Relaxed structures: CoPt3Cu2

The amount of Ir in CoPt3Cu2 was varied, by putting it in place of one Pt atom (next to 3 Co and 9 Pt) in cells of 24 and 12 atoms. In each cell the atoms and the lattice relaxed.

Ir substituting for Pt (next to 3 Co and 9 Pt) in CoPt3Cu2 (P3m1), 8.33% Ir, spin-polarized, relaxed in PBEsol (VASP):
{"group": "P3m1", "cell": {"a": 5.352, "c": 12.84}, "sites": [["Co", "1c", "2/3", "1/3", 0.1761], ["Co", "3d", 0.1592, 0.3183, 0.1734], ["Cu", "1b", "1/3", "2/3", 0.3243], ["Cu", "1c", "2/3", "1/3", 0.6617], ["Cu", "3d", 0.1665, 0.333, 0.662], ["Cu", "3d", 0.333, 0.1665, 0.3274], ["Ir", "1a", 0, 0, 0.0137], ["Pt", "1a", 0, 0, 0.4951], ["Pt", "1b", "1/3", "2/3", 0.8264], ["Pt", "3d", 0.0002, 0.5001, 0.0158], ["Pt", "3d", 0.0004, 0.5002, 0.4944], ["Pt", "3d", 0.3334, 0.1667, 0.8279]]}

Ir substituting for Pt (next to 3 Co and 9 Pt) in CoPt3Cu2 (P3m1), 16.7% Ir, spin-polarized, relaxed in PBEsol (VASP):
12
Lattice="2.6802 0 0 -1.3401 2.3211 0 0 0 25.5125" pbc="T T T"
Ir 0 0 0.186
Co 0 1.547 2.164
Cu 1.34 0.774 4.131
Pt 0 0 6.277
Cu 0 1.547 8.415
Pt 1.34 0.774 10.535
Pt 0 0 12.949
Co 0 1.547 15
Cu 1.34 0.774 16.956
Pt 0 0 19.1
Cu 0 1.547 21.239
Pt 1.34 0.774 23.367
